Relaxed structures: CdAs2

In CdAs2, a fraction x of the Cd atoms was replaced by Mg. Every composition used one cell of 12 atoms with 4 of these sites, and the atoms and the lattice relaxed.

CdAs2 (I4122), relaxed in r2SCAN-L (VASP):
{"group": "I4_122", "cell": {"a": 8.075, "c": 4.736}, "sites": [["As", "8f", 0.0616, 0.25, 0.625], ["Cd", "4a", 0, 0, 0]]}

MgCd3As8 (C222), relaxed in PBEsol (VASP):
{"group": "C222", "cell": {"a": 11.194, "b": 11.26, "c": 4.652}, "sites": [["As", "8l", 0.1513, 0.0963, 0.6234], ["As", "8l", 0.1553, 0.4043, 0.8747], ["Cd", "2c", 0, 0.5, 0.5], ["Cd", "4k", 0.25, 0.25, 0.2526], ["Mg", "2a", 0, 0, 0]]}

MgCdAs4 (F222), relaxed in r2SCAN (VASP):
{"group": "F222", "cell": {"a": 4.656, "b": 11.228, "c": 11.385}, "sites": [["As", "16k", 0.1256, 0.1536, 0.5942], ["Cd", "4c", 0.25, 0.25, 0.25], ["Mg", "4a", 0, 0, 0]]}

MgCdAs4 (F222), relaxed in PBEsol (VASP):
{"group": "F222", "cell": {"a": 4.643, "b": 11.112, "c": 11.254}, "sites": [["As", "16k", 0.1236, 0.1523, 0.5963], ["Cd", "4c", 0.25, 0.25, 0.25], ["Mg", "4a", 0, 0, 0]]}

MgCdAs4 (F222), relaxed in LDA (GPAW):
{"group": "F222", "cell": {"a": 4.592, "b": 10.978, "c": 11.091}, "sites": [["As", "16k", 0.1231, 0.1517, 0.5973], ["Cd", "4c", 0.25, 0.25, 0.25], ["Mg", "4a", 0, 0, 0]]}

MgCdAs4 (F222), relaxed in r2SCAN-L (VASP):
{"group": "F222", "cell": {"a": 4.664, "b": 11.214, "c": 11.427}, "sites": [["As", "16k", 0.1268, 0.1527, 0.5942], ["Cd", "4c", 0.25, 0.25, 0.25], ["Mg", "4a", 0, 0, 0]]}

Mg3CdAs8 (C222), relaxed in PBEsol (VASP):
{"group": "C222", "cell": {"a": 11.114, "b": 11.188, "c": 4.622}, "sites": [["As", "8l", 0.0976, 0.1551, 0.373], ["As", "8l", 0.0985, 0.3497, 0.1245], ["Cd", "2a", 0, 0, 0], ["Mg", "2c", 0, 0.5, 0.5], ["Mg", "4k", 0.25, 0.25, 0.7527]]}

MgAs2 (I4122), relaxed in LDA (GPAW):
{"group": "I4_122", "cell": {"a": 7.767, "c": 4.561}, "sites": [["As", "8f", 0.0521, 0.25, 0.625], ["Mg", "4a", 0, 0, 0]]}

MgAs2 (I4122), relaxed in r2SCAN-L (VASP):
{"group": "I4_122", "cell": {"a": 7.925, "c": 4.591}, "sites": [["As", "8f", 0.0548, 0.25, 0.625], ["Mg", "4a", 0, 0, 0]]}
